Relaxed structures: BaIn

Films of BaIn with (001) faces were cut to different thicknesses. Each has the bulk's composition, and bare surfaces. The in-plane lattice was held at the bulk's, and all atoms relaxed.

BaIn (Cmcm), relaxed in r2SCAN (VASP):
{"group": "Cmcm", "cell": {"a": 8.248, "b": 12.689, "c": 5.567}, "sites": [["Ba", "4c", 0, 0.1264, 0.75], ["Ba", "4c", 0, 0.3218, 0.25], ["In", "8g", 0.1984, 0.4232, 0.75]]}

BaIn (Cmcm), relaxed in PBEsol (GPAW):
{"group": "Cmcm", "cell": {"a": 8.082, "b": 12.436, "c": 5.484}, "sites": [["Ba", "4c", 0, 0.1283, 0.75], ["Ba", "4c", 0, 0.3196, 0.25], ["In", "8g", 0.1992, 0.4235, 0.75]]}

The (001) surface of BaIn (Cmcm), 5.5 Å film, relaxed in r2SCAN (VASP):
8
Lattice="7.5677 -0.0046 0 -3.0675 6.9181 0 0 0 15.7419" pbc="T T F"
Ba 0.065 4.879 5.943
Ba 6.267 0.842 6.461
In 2.392 1.596 6.806
In 4.009 4.08 6.806
In 0.491 2.833 8.936
In 2.108 5.317 8.936
Ba -1.767 6.072 9.281
Ba 4.435 2.034 9.799

The (001) surface of BaIn (Cmcm), 5.5 Å film, relaxed in PBEsol (GPAW):
8
Lattice="7.4168 -0.006 0 -3.0077 6.7796 0 0 0 15.7419" pbc="T T F"
Ba 0.044 4.793 5.937
Ba 6.128 0.833 6.458
In 2.366 1.53 6.85
In 3.968 3.991 6.85
In 0.441 2.783 8.892
In 2.043 5.244 8.892
Ba -1.719 5.941 9.284
Ba 4.366 1.98 9.805

The (001) surface of BaIn (Cmcm), 8.2 Å film, relaxed in r2SCAN (VASP):
12
Lattice="7.5677 -0.0046 0 -3.0675 6.9181 0 0 0 18.4839" pbc="T T F"
Ba 0.198 4.792 6.232
Ba 6.351 0.787 6.269
In 2.217 1.716 6.579
In 3.828 4.192 6.579
Ba 4.448 2.026 9.242
In 0.575 2.718 9.242
In 2.248 5.287 9.242
Ba -1.793 6.089 9.242
In 2.217 1.716 11.905
In 3.828 4.192 11.905
Ba 6.351 0.787 12.214
Ba 0.198 4.792 12.252

The (001) surface of BaIn (Cmcm), 8.2 Å film, relaxed in PBEsol (GPAW):
12
Lattice="7.4168 -0.006 0 -3.0077 6.7796 0 0 0 18.4839" pbc="T T F"
Ba 6.191 0.792 6.302
Ba 0.189 4.698 6.282
In 2.171 1.656 6.634
In 3.773 4.118 6.634
Ba 4.384 1.968 9.242
In 0.556 2.658 9.242
In 2.204 5.189 9.242
Ba -1.743 5.957 9.242
In 2.171 1.656 11.849
In 3.773 4.118 11.849
Ba 6.191 0.792 12.182
Ba 0.189 4.698 12.202

The (001) surface of BaIn (Cmcm), 11.0 Å film, relaxed in r2SCAN (VASP):
16
Lattice="7.5677 -0.0046 0 -3.0675 6.9181 0 0 0 21.2258" pbc="T T F"
Ba -0.289 5.11 5.615
Ba 5.774 1.163 6.124
In 1.911 1.88 6.36
In 3.554 4.405 6.36
In 0.116 3 8.577
In 1.803 5.593 8.577
Ba -2.025 6.239 9.051
Ba 3.878 2.397 9.448
Ba 0.622 4.517 11.778
Ba 6.525 0.674 12.175
In 2.697 1.32 12.649
In 4.385 3.913 12.649
In 0.946 2.508 14.865
In 2.589 5.033 14.865
Ba -1.273 5.75 15.102
Ba 4.79 1.804 15.611

The (001) surface of BaIn (Cmcm), 11.0 Å film, relaxed in PBEsol (GPAW):
16
Lattice="7.4168 -0.006 0 -3.0077 6.7796 0 0 0 21.2258" pbc="T T F"
Ba -0.255 4.988 5.703
Ba 5.673 1.129 6.189
In 1.901 1.794 6.445
In 3.539 4.309 6.445
In 0.124 2.912 8.634
In 1.796 5.482 8.634
Ba -1.948 6.09 9.121
Ba 3.836 2.325 9.457
Ba 0.573 4.449 11.769
Ba 6.357 0.684 12.105
In 2.613 1.292 12.592
In 4.286 3.862 12.592
In 0.871 2.465 14.781
In 2.508 4.98 14.781
Ba -1.264 5.645 15.037
Ba 4.665 1.785 15.522
